Cu9InSn2 (P2)

This crystal was modelled from Au9InSn2 (P2; itself made from Au5Sn by substitution) by replacing Au by Cu.

How was it computed?
Structure relaxed by PBEsol in the program VASP.

Computing times, on virtual CPUs of a shared server
Method | k-points | Work | Runs | Total CPU time
PBEsol (VASP) | 6×7×5 | 4 cells of 12 atoms, relaxed | 32 | 4.4 h
This crystal was computed as one of a series. A total includes any relaxation, mostly from another method's geometry, and further runs for band edges, spin states, other properties or references, whose cells and meshes can differ.

The density of states is a broadened average over interpolated bands, and can be 20% or more from the value at the Fermi level itself.

Where are the atoms?
The crystal is monoclinic (P2). Its primitive cell in POSCAR format:
Cu9InSn2
1.0
5.2528 0 -0.1155
0 4.6653 0
-0.7718 0 6.8269
In Sn Cu
1 2 9
Direct
0 0.2882 0.5
0 0.0062 0
0.5 0.5266 0.5
0.6404 0.0088 0.6781
0.8387 0.8118 0.3238
0.1613 0.8118 0.6762
0.3596 0.0088 0.3219
0.1741 0.5071 0.1591
0.5 0.835 0
0.3445 0.3443 0.8455
0.6555 0.3443 0.1545
0.8259 0.5071 0.8409

What does the calculation predict?
Property | PBEsol
Formation energy (eV/atom) | 0.045
Volume per atom (Å³) | 13.91
Density of states within 0.4 eV of E_F (states/eV per atom) | 0.29

It has no band gap in PBEsol, and the states at the Fermi level are mainly Cu d and Cu p. The machine-learned potential MACE-MPA-0 has no result, as it relaxes the parent to another structure.

What is known of its stability?
In PBEsol it is unstable against its elements.